Relaxed structures: SrTcO3

One point defect at a time was put into SrTcO3: O vacancy (5-fold site); O vacancy (6-fold site); H interstitial. The perfect cell has 30 atoms. Its lattice was held, and the atoms relaxed.

SrTcO3 (Imma), relaxed in r2SCAN+D3(BJ):
{"group": "Imma", "cell": {"a": 5.54, "b": 7.835, "c": 5.566}, "sites": [["O", "4e", 0, 0.25, 0.0329], ["O", "8g", 0.25, 0.0168, 0.75], ["Sr", "4e", 0, 0.25, 0.5008], ["Tc", "4a", 0, 0, 0]]}

A neutral O vacancy (5-fold site) in SrTcO3 (Imma), 30-atom cell, relaxed in r2SCAN:
{"group": "Imm2", "cell": {"a": 7.856, "b": 16.661, "c": 5.577}, "sites": [["O", "2a", 0, 0, 0.2292], ["O", "4d", 0, 0.1606, 0.7672], ["O", "4d", 0, 0.3273, 0.2327], ["O", "8e", 0.2253, 0.4174, 0.502], ["O", "8e", 0.2377, 0.4185, 0.999], ["O", "8e", 0.2401, 0.2486, 0.4958], ["Sr", "2a", 0, 0, 0.7552], ["Sr", "2b", 0, 0.5, 0.2484], ["Sr", "4d", 0, 0.1593, 0.2503], ["Sr", "4d", 0, 0.3235, 0.7494], ["Tc", "4c", 0.2203, 0.5, 0.7495], ["Tc", "8e", 0.2433, 0.3355, 0.249]]}

A neutral O vacancy (5-fold site) in SrTcO3 (Imma), 30-atom cell, relaxed in PBEsol:
{"group": "Imm2", "cell": {"a": 7.812, "b": 16.565, "c": 5.549}, "sites": [["O", "2b", 0, 0.5, 0.7791], ["O", "4d", 0, 0.1729, 0.7751], ["O", "4d", 0, 0.339, 0.2237], ["O", "8e", 0.2229, 0.083, 0.4975], ["O", "8e", 0.2351, 0.2521, 0.5054], ["O", "8e", 0.2408, 0.0814, 0], ["Sr", "2a", 0, 0, 0.752], ["Sr", "2b", 0, 0.5, 0.2432], ["Sr", "4d", 0, 0.1762, 0.2502], ["Sr", "4d", 0, 0.3412, 0.749], ["Tc", "4c", 0.2203, 0, 0.2504], ["Tc", "8e", 0.2438, 0.1646, 0.7506]]}

A neutral O vacancy (5-fold site) in SrTcO3 (Imma), 30-atom cell, relaxed in r2SCAN+D3(BJ):
{"group": "Imm2", "cell": {"a": 7.835, "b": 16.621, "c": 5.566}, "sites": [["O", "2b", 0, 0.5, 0.7704], ["O", "4d", 0, 0.1729, 0.7674], ["O", "4d", 0, 0.3395, 0.2326], ["O", "8e", 0.225, 0.0827, 0.4981], ["O", "8e", 0.2375, 0.0816, 0.001], ["O", "8e", 0.24, 0.2514, 0.5041], ["Sr", "2a", 0, 0, 0.7521], ["Sr", "2b", 0, 0.5, 0.2457], ["Sr", "4d", 0, 0.1763, 0.2504], ["Sr", "4d", 0, 0.341, 0.7495], ["Tc", "4c", 0.2192, 0, 0.2507], ["Tc", "8e", 0.2435, 0.1646, 0.7508]]}

A neutral O vacancy (6-fold site) in SrTcO3 (Imma), 30-atom cell, relaxed in r2SCAN:
{"group": "C2", "cell": {"a": 17.57, "b": 7.856, "c": 5.577, "beta": 108.51}, "sites": [["O", "2a", 0, 0.0855, 0], ["O", "2a", 0, 0.5823, 0], ["O", "2b", 0, 0.0713, 0.5], ["O", "4c", 0.075, 0.3346, 0.3573], ["O", "4c", 0.0812, 0.8316, 0.3413], ["O", "4c", 0.1546, 0.5854, 0.6918], ["O", "4c", 0.1627, 0.0821, 0.6881], ["O", "4c", 0.1709, 0.0929, 0.1958], ["O", "4c", 0.1736, 0.568, 0.2055], ["O", "4c", 0.2473, 0.8334, 0.0106], ["Sr", "4c", 0.0854, 0.8384, 0.864], ["Sr", "4c", 0.0879, 0.332, 0.8708], ["Sr", "4c", 0.2474, 0.8307, 0.4971], ["Tc", "4c", 0.0707, 0.5829, 0.3666], ["Tc", "4c", 0.0818, 0.0845, 0.3492], ["Tc", "4c", 0.2465, 0.5832, 0.9977]]}

A neutral O vacancy (6-fold site) in SrTcO3 (Imma), 30-atom cell, relaxed in PBEsol:
{"group": "C2", "cell": {"a": 17.47, "b": 7.812, "c": 5.549, "beta": 108.52}, "sites": [["O", "2a", 0, 0.1034, 0], ["O", "2b", 0, 0.0797, 0.5], ["O", "2b", 0, 0.5842, 0.5], ["O", "4c", 0.0735, 0.8321, 0.2885], ["O", "4c", 0.0831, 0.3343, 0.3329], ["O", "4c", 0.1548, 0.5794, 0.1198], ["O", "4c", 0.1627, 0.0845, 0.1396], ["O", "4c", 0.1711, 0.0677, 0.6484], ["O", "4c", 0.1734, 0.6091, 0.6419], ["O", "4c", 0.2455, 0.3327, 0.974], ["Sr", "4c", 0.0845, 0.3264, 0.8119], ["Sr", "4c", 0.0882, 0.8329, 0.8081], ["Sr", "4c", 0.2464, 0.3373, 0.497], ["Tc", "4c", 0.0714, 0.5833, 0.2807], ["Tc", "4c", 0.0821, 0.0813, 0.3177], ["Tc", "4c", 0.2467, 0.5827, 0.9959]]}

A neutral O vacancy (6-fold site) in SrTcO3 (Imma), 30-atom cell, relaxed in r2SCAN+D3(BJ):
{"group": "C2", "cell": {"a": 17.529, "b": 7.835, "c": 5.566, "beta": 108.52}, "sites": [["O", "2a", 0, 0.0947, 0], ["O", "2b", 0, 0.0814, 0.5], ["O", "2b", 0, 0.5844, 0.5], ["O", "4c", 0.0751, 0.8321, 0.2934], ["O", "4c", 0.0809, 0.3351, 0.3198], ["O", "4c", 0.1544, 0.5814, 0.1165], ["O", "4c", 0.1628, 0.0846, 0.1377], ["O", "4c", 0.171, 0.0746, 0.6463], ["O", "4c", 0.1734, 0.5974, 0.6407], ["O", "4c", 0.2475, 0.3333, 0.9852], ["Sr", "4c", 0.0856, 0.3285, 0.8066], ["Sr", "4c", 0.0878, 0.8348, 0.8046], ["Sr", "4c", 0.2477, 0.3358, 0.498], ["Tc", "4c", 0.0703, 0.5837, 0.2733], ["Tc", "4c", 0.0819, 0.0823, 0.3147], ["Tc", "4c", 0.2465, 0.5835, 0.9951]]}

A neutral H interstitial in SrTcO3 (Imma), 30-atom cell, relaxed in r2SCAN:
31
Lattice="0 0 -5.5771 0 7.8556 0 8.3306 -3.9278 -2.7886" pbc="T T T"
Tc 8.318 0.018 -8.281
Tc 8.318 3.91 -8.281
O 6.937 0.024 -6.852
O 6.937 3.904 -6.852
Sr 2.816 1.964 -5.808
O 5.387 -1.964 -5.672
Sr 2.767 5.892 -5.584
Tc 5.478 0.023 -5.513
Sr 8.228 1.964 -5.5
Tc 5.478 3.905 -5.513
Sr 8.018 -1.964 -5.374
O 5.625 1.964 -5.358
O 0.174 1.964 -5.293
O 1.344 -0.318 -4.161
O 4.057 -0.006 -4.196
O 4.057 3.933 -4.196
O 1.344 4.246 -4.161
O 6.851 -0.21 -4.048
O 6.851 4.137 -4.048
H 1.568 1.964 -3.887
O 2.267 1.964 -3.213
O 8.093 1.964 -2.952
Tc 2.718 -0.078 -2.816
Sr 5.587 1.964 -2.752
Tc 2.718 4.006 -2.816
Sr 5.551 -1.964 -2.661
O 3.107 5.892 -2.425
O 1.358 -0.006 -1.379
O 4.155 0.281 -1.437
O 4.155 3.647 -1.437
O 1.358 3.934 -1.379

A neutral H interstitial in SrTcO3 (Imma), 30-atom cell, relaxed in PBEsol:
31
Lattice="0 0 -5.5492 0 7.8116 0 8.2827 -3.9058 -2.7746" pbc="T T T"
Tc 8.272 0.024 -8.24
Tc 8.272 3.882 -8.24
O 6.899 0.031 -6.824
O 6.899 3.875 -6.824
Sr 2.819 1.953 -5.771
O 5.363 -1.953 -5.655
Tc 5.449 0.016 -5.491
Sr 8.174 1.953 -5.477
Tc 5.449 3.89 -5.491
Sr 2.755 5.859 -5.544
Sr 7.976 -1.953 -5.347
O 5.596 1.953 -5.322
O 0.223 1.953 -5.2
O 4.032 -0.012 -4.177
O 4.032 3.918 -4.177
O 1.333 -0.331 -4.131
O 1.333 4.237 -4.131
O 6.812 -0.226 -4.028
O 6.812 4.132 -4.028
H 1.513 1.953 -3.919
O 2.231 1.953 -3.224
O 8.032 1.953 -2.964
Tc 2.697 -0.071 -2.796
Tc 2.697 3.977 -2.796
Sr 5.551 1.953 -2.748
Sr 5.514 -1.953 -2.649
O 3.099 5.859 -2.389
O 1.349 0.001 -1.362
O 4.138 0.285 -1.435
O 4.138 3.621 -1.435
O 1.349 3.904 -1.362

A neutral H interstitial in SrTcO3 (Imma), 30-atom cell, relaxed in r2SCAN+D3(BJ):
31
Lattice="0 0 -5.5663 0 7.8348 0 8.3106 -3.9174 -2.7831" pbc="T T T"
Tc 8.298 0.018 -8.266
Tc 8.298 3.899 -8.266
O 6.921 0.023 -6.84
O 6.921 3.894 -6.84
Sr 2.811 1.959 -5.792
O 5.372 -1.959 -5.661
Sr 2.761 5.876 -5.569
Tc 5.465 0.023 -5.503
Sr 8.21 1.959 -5.491
Tc 5.465 3.895 -5.503
Sr 8.001 -1.959 -5.364
O 0.176 1.959 -5.28
O 5.616 1.959 -5.347
O 1.341 -0.321 -4.151
O 4.047 -0.003 -4.187
O 4.047 3.921 -4.187
O 1.341 4.239 -4.151
O 6.834 -0.212 -4.041
O 6.834 4.129 -4.041
H 1.558 1.959 -3.886
O 2.256 1.959 -3.21
O 8.072 1.959 -2.949
Tc 2.711 -0.075 -2.809
Tc 2.711 3.993 -2.809
Sr 5.538 -1.959 -2.656
Sr 5.572 1.959 -2.749
O 3.102 5.876 -2.416
O 1.355 -0.004 -1.376
O 4.147 0.282 -1.434
O 4.147 3.636 -1.434
O 1.355 3.922 -1.376
